Na3Zn (Fm-3m)

This crystal was built from Li3Tl (Fm-3m) by replacing Tl by Zn, then replacing Li by Na.

Method
PBEsol: plane-wave DFT (VASP), gave the structure
HSE06: hybrid DFT (VASP), at the PBEsol geometry
PET-OMAD-S: machine-learned potential, relaxed for itself

Computing times, on virtual CPUs of a shared Intel Xeon server
Method | k-points | One run
PBEsol (VASP) | 11×11×11 | not given
r2SCAN (GPAW) | 11×11×11 | 2.6 min on 4 CPUs
rMGGAC (VASP) | 11×11×11 | not given
HSE06 (VASP) | 10×10×10 | not given
PET-OMAD-S | n/a | under 1 s on 1 CPU
One run is the wall time to compute the 4-atom cell from scratch, at fixed geometry with those k-points, plus any analysis of its bands, orbitals and charges, which differs between methods. HSE06 (VASP) takes its exact exchange from every second k-point along each axis.

The Fermi velocity is from interpolated bands, which at times puts it 10 to 20% too low. HSE06 tends to make a metal's bands too wide and its moments too large, so a GGA is often nearer to measurement. The density of states is a broadened average over interpolated bands, and can be 20% or more from the value at the Fermi level itself.

Properties
Formation energy (eV/atom): PBEsol gives 0.119, PET-OMAD-S gives 0.115
Volume per atom (Å³): PBEsol gives 27.14, PET-OMAD-S gives 26.89
Bulk modulus (GPa): PBEsol gives 13, PET-OMAD-S gives 13
Density of states at E_F (states/eV per atom): PBEsol gives 0.43, HSE06 gives 0.38
Shear modulus (GPa): PBEsol gives 4, PET-OMAD-S gives 3
Highest phonon at Γ (cm⁻¹): PBEsol gives 146, PET-OMAD-S gives 150
Mean Fermi velocity (10⁵ m/s): PBEsol gives 8.1, HSE06 gives 9.3

It has no band gap in PBEsol, and the states at the Fermi level are mainly Zn p and Na s. It has none in HSE06 either.

Stability
At 0 K, PBEsol finds no imaginary vibration at the zone centre, though PET-OMAD-S finds a vibration that is very soft or unstable. In PBEsol it is unstable against its elements.

Structure
{"space_group": "Fm-3m (No. 225)", "abc_angstrom": [7.573, 7.573, 7.573], "angles": [90, 90, 90], "sites": [["Na", "4a", 0, 0, 0], ["Na", "8c", 0.25, 0.25, 0.25], ["Zn", "4b", 0, 0, 0.5]]}